Crystal record: Ga5Al3N7Sb (P3m1)

This crystal was built from Ga5Al3N7P (P3m1; itself made from GaN by substitution) by replacing P by Sb.

How was it computed?
The geometry is from r2SCAN (our DFT code, 500 eV cutoff) under symmetry constraints. Values from PBEsol (our DFT code) and the machine-learned potential MACE-MPA-0 follow a separate relaxation.

Computing times, on virtual CPUs of a shared AMD EPYC server
Method | k-points | One run
r2SCAN (our DFT code) | 11×11×2 | 2.2 min on 1 CPU
r2SCAN (VASP) | 11×11×2 | not given
PBEsol (our DFT code) | 11×11×2 | 58 s on 1 CPU
mBEEF (VASP) | 11×11×2 | not given
LAK (VASP) | 11×11×2 | not given
HISS+SOC (our DFT code) | 6×6×1 | 11 min on 6 CPUs
HSE06 (VASP) | 10×10×2 | not given
MACE-MPA-0 | n/a | under 1 s on 1 CPU
One run is the wall time to compute the 16-atom cell from scratch, at fixed geometry with those k-points, plus any analysis of its bands, orbitals and charges, which differs between methods. HSE06 (VASP) takes its exact exchange from every second k-point along each axis.

An atom moved by 1.0 Å as the cell relaxed, so its bonds may not be those that it was built with. A machine-learned potential finds that this structure, once disturbed, distorts and gains at least 13 meV per atom. The density of states is a broadened average over interpolated bands, and can be 20% or more from the value at the Fermi level itself.

What does the calculation predict?
Property | r2SCAN | PBEsol | MACE-MPA-0
Formation energy (eV/atom) | −0.755 | −0.683 | −0.635
Volume per atom (Å³) | 13.07 | 12.83 | 12.93
Bulk modulus (GPa) | n/a | n/a | 105
Density of states within 0.4 eV of E_F (states/eV per atom) | 0.07 | 0.08 | n/a

It has no band gap in r2SCAN. It has none in HSE06 either.

What is known of its stability?
At 0 K, MACE-MPA-0 finds it unstable, with imaginary vibration in a supercell of 64 atoms (down to 107i cm⁻¹).

Where are the atoms?
The crystal is trigonal (P3m1). Its primitive cell in POSCAR format:
Ga5Al3N7Sb
1.0
3.1505 0 0
-1.5753 2.7284 0
0 0 24.3366
N Al Sb Ga
7 3 1 5
Direct
0.6667 0.3333 0.036
0 0 0.5107
0.6667 0.3333 0.4031
0 0 0.72
0.6667 0.3333 0.6121
0 0 0.929
0.6667 0.3333 0.8215
0.6667 0.3333 0.3248
0.6667 0.3333 0.5347
0.6667 0.3333 0.744
0 0 0.1749
0 0 0.064
0 0 0.4304
0 0 0.6398
0 0 0.849
0.6667 0.3333 0.956